Relaxed structures: W2MoS6

Biaxial strain was applied to W2MoS6 in the (001) plane. Positive strain is tensile. Indices refer to the conventional cell of the ordered crystal (Cm). The atoms and the rest of the lattice relaxed, so that the only stress is the imposed one.

W2MoS6 (Cm), relaxed in rVV10:
{"group": "Cm", "cell": {"a": 12.545, "b": 3.217, "c": 9.68, "beta": 121.34}, "sites": [["Mo", "2a", 0.4996, 0.5, 0.0011], ["S", "2a", 0.0011, 0, 0.7497], ["S", "2a", 0.1078, 0, 0.4726], ["S", "2a", 0.1681, 0.5, 0.0835], ["S", "2a", 0.2749, 0.5, 0.8062], ["S", "2a", 0.3343, 0, 0.4159], ["S", "2a", 0.4416, 0, 0.1401], ["W", "2a", 0.1653, 0.5, 0.3326], ["W", "2a", 0.3324, 0, 0.6668]]}

W2MoS6 (Cm), relaxed in HSE06+D3(BJ):
{"group": "Cm", "cell": {"a": 11.994, "b": 3.122, "c": 9.335, "beta": 120.8}, "sites": [["Mo", "2a", 0.0005, 0, 0.999], ["S", "2a", 0.0619, 0.5, 0.8598], ["S", "2a", 0.1622, 0.5, 0.5849], ["S", "2a", 0.2282, 0, 0.1924], ["S", "2a", 0.329, 0, 0.9178], ["S", "2a", 0.3956, 0.5, 0.5265], ["S", "2a", 0.4952, 0.5, 0.2506], ["W", "2a", 0.1674, 0.5, 0.3329], ["W", "2a", 0.3347, 0, 0.6674]]}

W2MoS6 (Cm), -1.2% biaxial strain in the (001) plane, relaxed in r2SCAN+D3(BJ):
{"group": "Cm", "cell": {"a": 12.341, "b": 3.132, "c": 9.558, "beta": 121.2}, "sites": [["Mo", "2a", 0.0006, 0, 0.9992], ["S", "2a", 0.0588, 0.5, 0.8598], ["S", "2a", 0.1651, 0.5, 0.5838], ["S", "2a", 0.2255, 0, 0.1937], ["S", "2a", 0.3313, 0, 0.9161], ["S", "2a", 0.3925, 0.5, 0.5273], ["S", "2a", 0.4984, 0.5, 0.2501], ["W", "2a", 0.1678, 0.5, 0.3337], ["W", "2a", 0.3348, 0, 0.6676]]}

W2MoS6 (Cm), -1.2% biaxial strain in the (001) plane, relaxed in rVV10:
{"group": "Cm", "cell": {"a": 12.394, "b": 3.179, "c": 9.665, "beta": 120.84}, "sites": [["Mo", "2a", 0.0006, 0, 0.9992], ["S", "2a", 0.06, 0.5, 0.8597], ["S", "2a", 0.1638, 0.5, 0.5839], ["S", "2a", 0.2267, 0, 0.1935], ["S", "2a", 0.3301, 0, 0.9163], ["S", "2a", 0.3938, 0.5, 0.5272], ["S", "2a", 0.4971, 0.5, 0.2501], ["W", "2a", 0.1678, 0.5, 0.3336], ["W", "2a", 0.3349, 0, 0.6677]]}

W2MoS6 (Cm), -1.2% biaxial strain in the (001) plane, relaxed in HSE06+D3(BJ):
{"group": "Cm", "cell": {"a": 11.846, "b": 3.084, "c": 9.313, "beta": 120.26}, "sites": [["Mo", "2a", 0.0007, 0, 0.9994], ["S", "2a", 0.0636, 0.5, 0.8594], ["S", "2a", 0.1604, 0.5, 0.585], ["S", "2a", 0.2298, 0, 0.192], ["S", "2a", 0.3272, 0, 0.9178], ["S", "2a", 0.3972, 0.5, 0.526], ["S", "2a", 0.4934, 0.5, 0.2506], ["W", "2a", 0.1676, 0.5, 0.3334], ["W", "2a", 0.3349, 0, 0.6678]]}

W2MoS6 (Cm), +1.2% biaxial strain in the (001) plane, relaxed in r2SCAN+D3(BJ):
{"group": "Cm", "cell": {"a": 12.641, "b": 3.208, "c": 9.595, "beta": 122.18}, "sites": [["Mo", "2a", 0.0003, 0, 0.9986], ["S", "2a", 0.0021, 0, 0.2504], ["S", "2a", 0.0555, 0.5, 0.8601], ["S", "2a", 0.1688, 0.5, 0.584], ["S", "2a", 0.2223, 0, 0.1942], ["S", "2a", 0.3349, 0, 0.9164], ["S", "2a", 0.3892, 0.5, 0.5277], ["W", "2a", 0.1674, 0.5, 0.3328], ["W", "2a", 0.3345, 0, 0.6669]]}

W2MoS6 (Cm), +1.2% biaxial strain in the (001) plane, relaxed in rVV10:
{"group": "Cm", "cell": {"a": 12.696, "b": 3.256, "c": 9.686, "beta": 121.76}, "sites": [["Mo", "2a", 0.4997, 0.5, 0.0014], ["S", "2a", 0.1097, 0, 0.4728], ["S", "2a", 0.1662, 0.5, 0.083], ["S", "2a", 0.2766, 0.5, 0.8064], ["S", "2a", 0.3324, 0, 0.4154], ["S", "2a", 0.4434, 0, 0.1403], ["S", "2a", 0.4991, 0.5, 0.7491], ["W", "2a", 0.1655, 0.5, 0.333], ["W", "2a", 0.3327, 0, 0.6673]]}

W2MoS6 (Cm), +1.2% biaxial strain in the (001) plane, relaxed in HSE06+D3(BJ):
{"group": "Cm", "cell": {"a": 12.134, "b": 3.159, "c": 9.352, "beta": 121.28}, "sites": [["Mo", "2a", 0.0003, 0, 0.9987], ["S", "2a", 0.0603, 0.5, 0.86], ["S", "2a", 0.164, 0.5, 0.585], ["S", "2a", 0.2267, 0, 0.1927], ["S", "2a", 0.3307, 0, 0.9179], ["S", "2a", 0.394, 0.5, 0.5267], ["S", "2a", 0.497, 0.5, 0.2508], ["W", "2a", 0.1672, 0.5, 0.3325], ["W", "2a", 0.3345, 0, 0.667]]}

W2MoS6 (Cm), +2.4% biaxial strain in the (001) plane, relaxed in r2SCAN+D3(BJ):
{"group": "Cm", "cell": {"a": 12.79, "b": 3.247, "c": 9.604, "beta": 122.59}, "sites": [["Mo", "2a", 0.0001, 0, 0.9983], ["S", "2a", 0.0041, 0, 0.2511], ["S", "2a", 0.0536, 0.5, 0.8599], ["S", "2a", 0.1708, 0.5, 0.5846], ["S", "2a", 0.2205, 0, 0.194], ["S", "2a", 0.3369, 0, 0.917], ["S", "2a", 0.3874, 0.5, 0.5275], ["W", "2a", 0.1672, 0.5, 0.3323], ["W", "2a", 0.3343, 0, 0.6665]]}

W2MoS6 (Cm), +2.4% biaxial strain in the (001) plane, relaxed in rVV10:
{"group": "Cm", "cell": {"a": 12.846, "b": 3.295, "c": 9.686, "beta": 122.13}, "sites": [["Mo", "2a", 0.0001, 0, 0.9982], ["S", "2a", 0.003, 0, 0.2518], ["S", "2a", 0.0547, 0.5, 0.8592], ["S", "2a", 0.1697, 0.5, 0.5854], ["S", "2a", 0.2215, 0, 0.1932], ["S", "2a", 0.3359, 0, 0.9178], ["S", "2a", 0.3884, 0.5, 0.5268], ["W", "2a", 0.1671, 0.5, 0.3322], ["W", "2a", 0.3343, 0, 0.6666]]}

W2MoS6 (Cm), +2.4% biaxial strain in the (001) plane, relaxed in HSE06+D3(BJ):
{"group": "Cm", "cell": {"a": 12.278, "b": 3.197, "c": 9.365, "beta": 121.72}, "sites": [["Mo", "2a", 0.0002, 0, 0.9984], ["S", "2a", 0.0586, 0.5, 0.86], ["S", "2a", 0.1659, 0.5, 0.5853], ["S", "2a", 0.225, 0, 0.1928], ["S", "2a", 0.3326, 0, 0.9183], ["S", "2a", 0.3922, 0.5, 0.5268], ["S", "2a", 0.4989, 0.5, 0.2511], ["W", "2a", 0.167, 0.5, 0.332], ["W", "2a", 0.3343, 0, 0.6667]]}

W2MoS6 (Cm), +2.4% biaxial strain in the (001) plane, other dimensions held, relaxed in r2SCAN+D3(BJ):
{"group": "Cm", "cell": {"a": 12.791, "b": 3.247, "c": 9.644, "beta": 122.33}, "sites": [["Mo", "2a", 0.0002, 0, 0.9984], ["S", "2a", 0.0043, 0, 0.2509], ["S", "2a", 0.0534, 0.5, 0.8599], ["S", "2a", 0.1709, 0.5, 0.5844], ["S", "2a", 0.2203, 0, 0.1941], ["S", "2a", 0.337, 0, 0.9167], ["S", "2a", 0.3871, 0.5, 0.5276], ["W", "2a", 0.1673, 0.5, 0.3326], ["W", "2a", 0.3344, 0, 0.6667]]}

W2MoS6 (Cm), +2.4% biaxial strain in the (001) plane, other dimensions held, relaxed in rVV10:
{"group": "Cm", "cell": {"a": 12.846, "b": 3.295, "c": 9.743, "beta": 121.95}, "sites": [["Mo", "2a", 0.0002, 0, 0.9984], ["S", "2a", 0.003, 0, 0.2512], ["S", "2a", 0.0546, 0.5, 0.8596], ["S", "2a", 0.1697, 0.5, 0.5847], ["S", "2a", 0.2215, 0, 0.1938], ["S", "2a", 0.3358, 0, 0.9171], ["S", "2a", 0.3883, 0.5, 0.5273], ["W", "2a", 0.1673, 0.5, 0.3325], ["W", "2a", 0.3344, 0, 0.6668]]}

W2MoS6 (Cm), +2.4% biaxial strain in the (001) plane, other dimensions held, relaxed in HSE06+D3(BJ):
{"group": "Cm", "cell": {"a": 12.278, "b": 3.197, "c": 9.4, "beta": 121.44}, "sites": [["Mo", "2a", 0.4998, 0.5, 0.0015], ["S", "2a", 0.0008, 0, 0.7489], ["S", "2a", 0.1081, 0, 0.4733], ["S", "2a", 0.1672, 0.5, 0.0818], ["S", "2a", 0.2753, 0.5, 0.8073], ["S", "2a", 0.3339, 0, 0.4147], ["S", "2a", 0.4418, 0, 0.1402], ["W", "2a", 0.1656, 0.5, 0.3331], ["W", "2a", 0.3329, 0, 0.6677]]}
